Trigonal Cs2RbSbF6 from first principles

Cs2RbSbF6 was derived from Rb3SbF6 (R3) by replacing 66.7% of the Rb by Cs in an ordered pattern.

r2SCAN: meta-GGA DFT (our DFT code), gave the structure
HSE06: hybrid DFT (VASP), at the r2SCAN geometry
PBEsol: plane-wave DFT (our DFT code), relaxed for itself

Computing times, on virtual CPUs of a shared AMD EPYC server
Method | k-points | One run
r2SCAN (our DFT code) | 5×5×5 | 61 s on 1 CPU
PBEsol (our DFT code) | 5×5×5 | 48 s on 1 CPU
HSE06 (VASP) | 3×3×3 | not given
HSE06+BSE (VASP) | 5×5×5 | not given
One run is the wall time to compute the 10-atom cell from scratch, at fixed geometry with those k-points, plus any analysis of its bands, orbitals and charges, which differs between methods. The time of a method with +BSE in its name includes its semilocal bands and screening, but not the run whose gap it borrows.

Spin-orbit coupling is left out of the properties listed below, though the crystal holds Sb.

The crystal is trigonal (R3). Its primitive cell in POSCAR format:
Cs2RbSbF6
1.0
3.4822 2.0104 5.2809
-3.4822 2.0104 5.2809
0 -4.0209 5.2809
F Cs Rb Sb
6 2 1 1
Direct
0.0511 0.4426 0.6085
0.6085 0.0511 0.4426
0.4426 0.6085 0.0511
0.9053 0.5812 0.0133
0.0133 0.9053 0.5812
0.5812 0.0133 0.9053
0.0054 0.0054 0.0054
0.5024 0.5024 0.5024
0.2519 0.2519 0.2519
0.749 0.749 0.749

Cs has 6 F at 2.92 to 3.15 Å; Rb has 6 F at 2.71 to 2.87 Å; Sb has 6 F at 2.06 to 2.32 Å.

Property | r2SCAN | HSE06 | PBEsol
Band gap (eV) | 4.98 | 5.82 | 4.37
Formation energy (eV/atom) | −2.798 | n/a | −2.623
Volume per atom (Å³) | 22.18 | n/a | 22.12
Mean static permittivity | 8.6 | n/a | 8.9
Bulk modulus (GPa) | n/a | n/a | 22
Harmonic-mean electron mass (m_e) | 1.506 | n/a | 1.797

In r2SCAN the gap is indirect; the valence edge is mainly F p and Sb s. Excitons were added by the Bethe-Salpeter equation (HSE06+BSE, in VASP), on PBEsol bands moved rigidly to the gap of HSE06. In tests, such excitons' binding energies lay up to 35% above those of published calculations. The ions are held still. In a polar crystal their screening weakens the real binding, at times severalfold if it is well under 1 eV. The equation's k-mesh and limited bands can put its refractive index 5% off, or 10% near the absorption edge. HSE06's gap is often 1 to 3 eV too narrow in a wide-gap crystal, and about 1 eV in a thin film, which puts the excitons too low by as much, and an index up to 15% too high. In HSE06+BSE, the lowest direct exciton's binding energy is 1.72 eV, the lowest bright exciton's energy is 4.18 eV and the mean refractive index at 589 nm is 1.66. The binding energy counts from the smallest direct gap, and that exciton is bright.

At 0 K, r2SCAN finds no imaginary vibration at the zone centre, though the machine-learned potential PET-MAD-S 1.6 finds a vibration that is very soft or unstable. Its r2SCAN energy of mixing from Rb3SbF6 and Cs3SbF6 in the R3 structure is −5 meV/atom.